Relaxed structures: TiTa

One point defect at a time was put into TiTa: Ti-on-Ta antisite (8-fold site); Ta vacancy (14-fold site). The perfect cell has 32 atoms. Its lattice was held, and the atoms relaxed.

TiTa (P4/mmm), relaxed in r2SCAN+SOC:
{"group": "P4/mmm", "cell": {"a": 4.657, "c": 6.471}, "sites": [["Ta", "2f", 0, 0.5, 0], ["Ta", "2h", 0.5, 0.5, 0.2511], ["Ti", "2e", 0, 0.5, 0.5], ["Ti", "2g", 0, 0, 0.2383]]}

A neutral Ti-on-Ta antisite (8-fold site) in TiTa (P4/mmm), 32-atom cell, relaxed in r2SCAN:
{"group": "Immm", "cell": {"a": 9.32, "b": 9.32, "c": 12.939}, "sites": [["Ta", "2b", 0, 0.5, 0.5], ["Ta", "2c", 0, 0, 0.5], ["Ta", "2d", 0, 0.5, 0], ["Ta", "8l", 0, 0.2435, 0.1287], ["Ta", "8l", 0, 0.2578, 0.3777], ["Ta", "8n", 0.2447, 0.2435, 0], ["Ti", "2a", 0, 0, 0], ["Ti", "4i", 0, 0, 0.2648], ["Ti", "4j", 0, 0.5, 0.245], ["Ti", "8k", 0.25, 0.25, 0.25], ["Ti", "8m", 0.245, 0.5, 0.1147], ["Ti", "8m", 0.2466, 0, 0.1263]]}

A neutral Ti-on-Ta antisite (8-fold site) in TiTa (P4/mmm), 32-atom cell, relaxed in PBEsol:
{"group": "Immm", "cell": {"a": 9.228, "b": 9.228, "c": 12.836}, "sites": [["Ta", "2b", 0, 0.5, 0.5], ["Ta", "2c", 0, 0, 0.5], ["Ta", "2d", 0, 0.5, 0], ["Ta", "8l", 0, 0.2505, 0.1267], ["Ta", "8l", 0, 0.2508, 0.3746], ["Ta", "8n", 0.248, 0.2485, 0], ["Ti", "2a", 0, 0, 0], ["Ti", "4i", 0, 0, 0.2514], ["Ti", "4j", 0, 0.5, 0.2507], ["Ti", "8k", 0.25, 0.25, 0.25], ["Ti", "8m", 0.2485, 0.5, 0.1192], ["Ti", "8m", 0.2499, 0.5, 0.3798]]}

A neutral Ti-on-Ta antisite (8-fold site) in TiTa (P4/mmm), 32-atom cell, relaxed in r2SCAN+SOC:
{"group": "Immm", "cell": {"a": 9.314, "b": 9.314, "c": 12.942}, "sites": [["Ta", "2b", 0, 0.5, 0.5], ["Ta", "2c", 0, 0, 0.5], ["Ta", "2d", 0, 0.5, 0], ["Ta", "8l", 0, 0.2458, 0.1276], ["Ta", "8l", 0, 0.2557, 0.3759], ["Ta", "8n", 0.2466, 0.2453, 0], ["Ti", "2a", 0, 0, 0], ["Ti", "4i", 0, 0, 0.2602], ["Ti", "4j", 0, 0.5, 0.2459], ["Ti", "8k", 0.25, 0.25, 0.25], ["Ti", "8m", 0.2467, 0.5, 0.1158], ["Ti", "8m", 0.2487, 0, 0.1237]]}
